Orthorhombic RaAg2SnSe4 from first principles

The starting structure is a calculated one, made by putting other elements into a structure from the Materials Project or the Crystallography Open Database, with its cell estimated from like compounds, by learned potentials and a fit to DFT's volumes.

How was it computed?
Our DFT code relaxed the cell in HSE06, with our DFT code's soft PAW datasets, plane waves to 540 eV, Gaussian smearing of 0.02 eV. That geometry also served for r2SCAN+SOC (our DFT code). A copy was also relaxed with r2SCAN (our DFT code).

Computing times, on virtual CPUs of a shared AMD EPYC server
Method | k-points | One run
HSE06 (our DFT code) | 5×5×5 | 77 s on 8 CPUs
HSE06 (VASP) | 3×3×3 | not given
r2SCAN (our DFT code) | 5×5×5 | 1.8 min on 1 CPU
r2SCAN+SOC (our DFT code) | 5×5×5 | 2.6 min on 2 CPUs
HISS (our DFT code) | 3×3×3 | 1.6 min on 2 CPUs
One run is the wall time to compute the 8-atom cell from scratch, at fixed geometry with those k-points, plus any analysis of its bands, orbitals and charges, which differs between methods. Semilocal runs correct the energies, forces and stresses of HSE06 (VASP) and HISS (our DFT code) for a coarse k-mesh, and a single run's time leaves them out.

Where are the atoms?
The crystal is orthorhombic (I222). Its primitive cell in JSON:
{"lattice_angstrom": [[-3.5537, 3.8895, 4.3375], [3.5537, -3.8895, 4.3375], [3.5537, 3.8895, -4.3375]], "species": ["Se", "Se", "Se", "Se", "Ag", "Ag", "Sn", "Ra"], "fractional": [[0.4824, 0.3751, 0.5173], [0.8578, 0.9651, 0.4827], [0.5176, 0.0349, 0.8928], [0.1422, 0.6249, 0.1072], [0.3181, 0.3181, 0.0], [0.6819, 0.6819, 0.0], [0.5, 0.0, 0.5], [0.0, 0.5, 0.5]]}

What is known of its stability?
At 0 K, PBEsol in our DFT code finds no imaginary vibration at the zone centre.

What does the calculation predict?
Method | Band gap (eV) | Formation energy (eV/atom) | Volume per atom (Å³) | Harmonic-mean electron mass (m_e)
HSE06 | 1.13 | −0.848 | 29.98 | n/a
r2SCAN | 0.64 | −0.860 | 29.69 | 0.268
r2SCAN+SOC | 0.66 | n/a | n/a | 0.253

In HSE06 the gap is indirect. PBEsol in our DFT code disagrees on the band gap, giving 0.09 eV. The hybrid HISS in our DFT code disagrees on the band gap, giving 1.49 eV.